Relaxed structures: Zr2Si

In Zr2Si, one Si atom in 8 was replaced by Cu or Ag. All runs used one cell of 24 atoms, in which the atoms and the lattice relaxed.

Cu substituting for Si in Zr2Si (I4/mcm), 1 in 8, relaxed in r2SCAN (VASP):
{"group": "I422", "cell": {"a": 9.353, "c": 10.641}, "sites": [["Cu", "2a", 0, 0, 0], ["Si", "2b", 0, 0, 0.5], ["Si", "4c", 0, 0.5, 0], ["Si", "4d", 0, 0.5, 0.25], ["Si", "4e", 0, 0, 0.247], ["Zr", "16k", 0.0927, 0.2509, 0.8736], ["Zr", "16k", 0.093, 0.2495, 0.375]]}

Cu substituting for Si in Zr2Si (I4/mcm), 1 in 8, relaxed in PBEsol (GPAW):
{"group": "I422", "cell": {"a": 9.238, "c": 10.57}, "sites": [["Cu", "2a", 0, 0, 0], ["Si", "2b", 0, 0, 0.5], ["Si", "4c", 0, 0.5, 0], ["Si", "4d", 0, 0.5, 0.25], ["Si", "4e", 0, 0, 0.2471], ["Zr", "16k", 0.0928, 0.2507, 0.874], ["Zr", "16k", 0.093, 0.2497, 0.375]]}

Ag substituting for Si in Zr2Si (I4/mcm), 1 in 8, relaxed in r2SCAN (VASP):
{"group": "I422", "cell": {"a": 9.383, "c": 10.717}, "sites": [["Ag", "2a", 0, 0, 0], ["Si", "2b", 0, 0, 0.5], ["Si", "4c", 0, 0.5, 0], ["Si", "4d", 0, 0.5, 0.25], ["Si", "4e", 0, 0, 0.2521], ["Zr", "16k", 0.093, 0.2502, 0.375], ["Zr", "16k", 0.0938, 0.254, 0.8701]]}

Ag substituting for Si in Zr2Si (I4/mcm), 1 in 8, relaxed in PBEsol (GPAW):
{"group": "I422", "cell": {"a": 9.269, "c": 10.638}, "sites": [["Ag", "2a", 0, 0, 0], ["Si", "2b", 0, 0, 0.5], ["Si", "4c", 0, 0.5, 0], ["Si", "4d", 0, 0.5, 0.25], ["Si", "4e", 0, 0, 0.2514], ["Zr", "16k", 0.0929, 0.2502, 0.3752], ["Zr", "16k", 0.0941, 0.2538, 0.8708]]}
